Ag3Cu3Ga2 (P-6m2)

The starting structure is that of Cu3Sn (P6_3/mmc), with Sn replaced by Ga and half of the Cu replaced by Ag in one ordered arrangement.

PBEsol: plane-wave DFT (GPAW), gave the structure
MACE-MPA-0: machine-learned potential, relaxed for itself

Computing times, on virtual CPUs of a shared server
Method | k-points | One run
PBEsol (GPAW) | 8×8×9 | 2.4 min on 2 CPUs
MACE-MPA-0 | n/a | under 1 s on 1 CPU
One run is the wall time to compute the 8-atom cell from scratch, at fixed geometry with those k-points, plus any analysis of its bands, orbitals and charges, which differs between methods.

A machine-learned potential finds that this structure, once disturbed, distorts and gains at least 33 meV per atom. The density of states is a broadened average over interpolated bands, and can be 20% or more from the value at the Fermi level itself.

Property | PBEsol | MACE-MPA-0
Formation energy (eV/atom) | −0.018 | 0.015
Volume per atom (Å³) | 14.39 | 15.25
Bulk modulus (GPa) | n/a | 98
Density of states at E_F (states/eV per atom) | 0.30 | n/a

It has no band gap in PBEsol.

At 0 K, MACE-MPA-0 finds a vibration that is very soft or unstable.

data_Ag3Cu3Ga2
_symmetry_space_group_name_H-M 'P-6m2'
_symmetry_Int_Tables_number 187
_cell_length_a 5.521
_cell_length_b 5.521
_cell_length_c 4.359
_cell_angle_alpha 90
_cell_angle_beta 90
_cell_angle_gamma 120
loop_
_atom_site_label
_atom_site_fract_x
_atom_site_fract_y
_atom_site_fract_z
Cu1 0.5076 0.0152 0.5
Ga1 0.6667 0.3333 0
Ga2 0 0 0.5
Ag1 0.1681 0.3362 0